Computed properties of Sc3Ti2N3O4 (Immm)

The starting structure is that of La3Ti2N3O4 (Immm), with La replaced by Sc.

PBEsol: plane-wave DFT (VASP), gave the structure
SevenNet-l3i5: machine-learned potential, relaxed for itself

Computing times, on virtual CPUs of a shared server
Method | k-points | One run
PBEsol (VASP) | 9×9×9 | 3.2 min on 8 CPUs
SevenNet-l3i5 | n/a | 1.3 s on 1 CPU
One run is the wall time to compute the 12-atom cell from scratch, at fixed geometry with those k-points, plus any analysis of its bands, orbitals and charges, which differs between methods.

A machine-learned potential finds that this structure, once disturbed, distorts and gains at least 276 meV per atom.

The crystal is orthorhombic, Immm (No. 71), with a = 3.585 Å, b = 3.922 Å, c = 18.929 Å. Its sites are N 2a (0, 0, 0), 4j (0, 1/2, 0.1005); O 4j (1/2, 0, 0.1266), 4i (0, 0, 0.2152); Sc 2c (0, 0, 1/2), 4i (0, 0, 0.3163); Ti 4i (0, 0, 0.1011). Ti has 3 N at 1.91 to 1.96 and 3 O at 1.86 to 2.16 Å.

Property | Method and value
Band gap (eV) | PBEsol gives 0.38
Formation energy (eV/atom) | PBEsol gives −2.317, SevenNet-l3i5 gives −2.216
Volume per atom (Å³) | PBEsol gives 11.09, SevenNet-l3i5 gives 11.32

In PBEsol the gap is indirect; the valence edge is mainly N p; the conduction edge is mainly Ti d and Sc d.

At 0 K, SevenNet-l3i5 finds it unstable, with imaginary vibration at the zone centre (down to 303i cm⁻¹).